Relaxed structures: Zn4Se2TeS

One point defect at a time was put into Zn4Se2TeS: Se vacancy; Se-on-S antisite; Ar interstitial. The perfect cell has 32 atoms. Its lattice was held, and the atoms relaxed.

A neutral Se vacancy in Zn4Se2TeS (I-42m), 32-atom cell, relaxed in r2SCAN:
31
Lattice="0 -8.0758 0 8.0758 0 0 4.0379 4.0379 11.3938" pbc="T T T"
Te 6.054 -6.062 0.039
S 6.081 -1.831 0.096
Zn 2.481 0.214 1.14
Zn 6.054 -3.781 1.318
Zn 2.027 -4.167 1.476
Zn 6.52 0.326 2.103
Se 4.058 -4.054 2.827
Se 8.034 -4.124 2.793
Se 4.083 0.019 2.883
Zn 7.715 -6.507 3.873
Zn 3.864 -2.05 4.2
Zn 4.105 -6.044 4.323
Zn 8.215 -2.493 4.504
Te 9.878 1.946 5.531
S 6.021 -6.053 5.662
S 2.033 -2.054 5.699
Te 6.024 -1.977 5.709
Zn 6.028 -4.221 7.111
Zn 10.038 -3.988 7.083
Zn 10.061 -0.123 7.106
Zn 6.045 0.237 7.157
Se 3.988 -4.067 8.493
Se 8.044 -4.036 8.536
Se 4.002 0.02 8.53
Se 8.076 0.055 8.565
Zn 4.121 -2.033 9.908
Zn 7.957 -1.989 9.917
Zn 3.776 2.035 9.972
Zn 8.306 2.066 10.033
S 6.048 -1.95 11.332
Te 6.017 2.031 11.38

A neutral Se vacancy in Zn4Se2TeS (I-42m), 32-atom cell, relaxed in PBEsol:
31
Lattice="0 -8.0255 0 8.0255 0 0 4.0127 4.0127 11.3133" pbc="T T T"
Te 6.011 -6.002 0.043
Te 1.973 -1.993 0.003
S 6.076 -1.766 0.161
Zn 2.426 0.228 1.164
Zn 6.027 -3.746 1.344
Zn 2.009 -4.146 1.478
Zn 6.467 0.17 1.947
Se 7.981 -4.143 2.793
Se 4.035 -4.027 2.818
Se 4.072 0.021 2.862
Zn 7.636 -6.573 3.761
Zn 3.833 -2.028 4.18
Zn 4.084 -6.013 4.306
Zn 8.156 -2.473 4.467
Te 9.792 1.933 5.459
S 6.014 -6.031 5.594
S 2.016 -2.029 5.665
Te 5.981 -1.958 5.688
Zn 6.006 -4.211 7.045
Zn 9.973 -3.969 7.013
Zn 9.997 -0.101 7.052
Zn 6.018 0.254 7.121
Se 3.968 -4.038 8.422
Se 8 -3.999 8.481
Se 3.975 0.042 8.478
Se 8.038 0.09 8.53
Zn 4.089 -2.011 9.831
Zn 7.899 -1.96 9.853
Zn 3.768 2.046 9.913
Zn 8.267 2.097 9.999
S 5.998 -1.928 11.25

A neutral Se-on-S antisite in Zn4Se2TeS (I-42m), 32-atom cell, relaxed in r2SCAN:
{"group": "I-4m2", "cell": {"a": 8.076, "c": 22.788}, "sites": [["S", "2b", 0, 0, 0.5], ["S", "2c", 0, 0.5, 0.25], ["S", "2d", 0, 0.5, 0.75], ["Se", "2a", 0, 0, 0], ["Se", "16j", 0.2478, 0.2483, 0.6258], ["Te", "4e", 0, 0, 0.2485], ["Te", "4f", 0, 0.5, 0.5002], ["Zn", "8i", 0, 0.2296, 0.563], ["Zn", "8i", 0, 0.2379, 0.0658], ["Zn", "8i", 0, 0.2679, 0.312], ["Zn", "8i", 0, 0.2709, 0.8134]]}

A neutral Se-on-S antisite in Zn4Se2TeS (I-42m), 32-atom cell, relaxed in PBEsol:
{"group": "I-4m2", "cell": {"a": 8.025, "c": 22.627}, "sites": [["S", "2b", 0, 0, 0.5], ["S", "2c", 0, 0.5, 0.25], ["S", "2d", 0, 0.5, 0.75], ["Se", "2a", 0, 0, 0], ["Se", "16j", 0.2477, 0.2482, 0.6258], ["Te", "4e", 0, 0, 0.2484], ["Te", "4f", 0, 0.5, 0.5003], ["Zn", "8i", 0, 0.2293, 0.563], ["Zn", "8i", 0, 0.2379, 0.0659], ["Zn", "8i", 0, 0.2681, 0.3119], ["Zn", "8i", 0, 0.2713, 0.8135]]}

A neutral Ar interstitial in Zn4Se2TeS (I-42m), 32-atom cell, relaxed in r2SCAN:
33
Lattice="0 -8.0758 0 8.0758 0 0 4.0379 4.0379 11.3938" pbc="T T T"
Te 2.019 -2.154 0.234
Zn 6.057 -0.104 1.256
Zn 6.057 -3.921 1.399
Zn 2.019 0.148 1.477
Zn 2.019 -4.349 1.551
Se 4.133 0.066 2.712
Se 7.981 0.066 2.712
Se 4.09 -4.077 2.829
Se 8.023 -4.077 2.829
Zn 3.961 -1.983 4.113
Zn 8.153 -1.983 4.113
Zn 4.266 -6.087 4.205
Zn 7.848 -6.087 4.205
S 2.019 -1.362 5.035
Te 2.019 -5.692 5.556
Te 6.057 -2.118 5.693
S 6.057 1.914 5.676
Zn 10.095 0.13 6.811
Zn 6.057 -4.335 7.094
Zn 6.057 0.076 7.124
Ar 10.095 -2.384 7.729
Zn 10.095 -4.846 7.939
Se 4.031 -0.018 8.466
Se 8.082 -0.018 8.466
Se 4.232 -4.298 8.764
Se 7.881 -4.298 8.764
Zn 4.234 -2.053 9.914
Zn 7.88 -2.053 9.914
Zn 3.998 1.765 10.121
Zn 8.116 1.765 10.121
Te 10.095 -1.98 11.26
S 6.057 -2.06 11.377
S 10.095 1.964 11.371

A neutral Ar interstitial in Zn4Se2TeS (I-42m), 32-atom cell, relaxed in PBEsol:
33
Lattice="0 -8.0255 0 8.0255 0 0 4.0127 4.0127 11.3133" pbc="T T T"
Te 2.006 -2.149 0.252
Zn 6.019 -0.097 1.224
Zn 6.019 -3.89 1.402
Zn 2.006 -4.344 1.547
Zn 2.006 0.151 1.474
Se 4.117 0.042 2.683
Se 7.921 0.042 2.683
Se 4.061 -4.06 2.827
Se 7.978 -4.06 2.827
Zn 3.914 -1.984 4.118
Zn 8.124 -1.984 4.118
Zn 4.231 -6.08 4.181
Zn 7.807 -6.08 4.181
S 2.006 -1.127 4.922
Te 2.006 -5.597 5.51
S 6.019 1.885 5.638
Te 6.019 -2.12 5.66
Zn 10.032 0.194 6.825
Zn 6.019 -4.326 7.043
Zn 6.019 0.066 7.073
Ar 10.032 -2.407 7.517
Zn 10.032 -4.856 7.93
Se 3.999 -0.026 8.406
Se 8.039 -0.026 8.406
Se 4.211 -4.271 8.712
Se 7.827 -4.271 8.712
Zn 4.203 -2.048 9.836
Zn 7.835 -2.048 9.836
Zn 3.976 1.744 10.06
Zn 8.062 1.744 10.06
Te 10.032 -1.954 11.168
S 6.019 -2.053 11.289
S 10.032 1.948 11.288
